MoFeIrGe (R3m)

MoFeIrGe was modelled from MoMnIrGe (F-43m) by replacing Mn by Fe.

How was it computed?
The geometry is from PBEsol (our DFT code, 420 eV cutoff) under symmetry constraints. Values from the machine-learned potential PET-OMat-S and r2SCAN (our DFT code) follow a separate relaxation.

Computing times, on virtual CPUs of a shared AMD EPYC server
Method | k-points | One run
PBEsol (our DFT code) | 11×11×11 | 3.6 min on 1 CPU
r2SCAN (our DFT code) | 11×11×11 | 1.8 min on 2 CPUs
PET-OMat-S | n/a | under 1 s on 1 CPU
PBEsol+DMFT (w2dynamics) | 14×14×14 | not given
One run is the wall time to compute the 8-atom cell from scratch, at fixed geometry with those k-points, plus any analysis of its bands, orbitals and charges, which differs between methods. DMFT's k-points and times are for primitive cells, which can have fewer atoms, and one run covers its bands and all the iterations of its loop.

The relaxed crystal lies within 0.1 Å of the higher symmetry F-43m. In a test of crystals so near a higher symmetry, about one in twenty had stopped over 1 meV per atom short of its minimum. The density of states is a broadened average over interpolated bands, and can be 20% or more from the value at the Fermi level itself. Bulk MoFeIrGe was computed with one antiparallel order, which can lower its symmetry. At its relaxed geometry under PBEsol, the parallel order ends about 35 meV per magnetic atom higher, and no other order was tried.

What does the calculation predict?
Property | PBEsol | PET-OMat-S | r2SCAN
Formation energy (eV/atom) | −0.073 | −0.048 | −0.087
Volume per atom (Å³) | 13.52 | 14.04 | 13.85
Bulk modulus (GPa) | n/a | 192 | n/a
Density of states within 0.4 eV of E_F (states/eV per atom) | 0.99 | n/a | 0.55

It has no band gap in PBEsol, and the states at the Fermi level are mainly Fe d and Mo d. r2SCAN-L in the program VASP has no result, as it failed a test of convergence. The hybrid HSE06 in our DFT code has no result, as its electronic state failed the program's own checks. Dynamical mean-field theory (PBEsol+DMFT in w2dynamics; U = 6.6 eV and J = 0.82 eV on Fe d; U = 3.2 eV and J = 0.53 eV on Mo d) describes the paramagnet at 600 K. Such results depend on U and J. The paramagnet is a metal whose carriers scatter strongly off the large moments of Fe, so no mass enhancement is given. It has unscreened d moments of up to 2.3 μB.

What is known of its stability?
At 0 K, PET-OMat-S finds no imaginary vibration in a supercell of 32 atoms.

Where are the atoms?
data_MoFeIrGe
_symmetry_space_group_name_H-M 'R3m'
_symmetry_Int_Tables_number 160
_cell_length_a 4.244
_cell_length_b 4.244
_cell_length_c 10.403
_cell_angle_alpha 90
_cell_angle_beta 90
_cell_angle_gamma 120
loop_
_atom_site_label
_atom_site_fract_x
_atom_site_fract_y
_atom_site_fract_z
Fe1 0 0 0.7513
Ge1 0 0 0.2498
Mo1 0 0 0.9997
Ir1 0 0 0.4992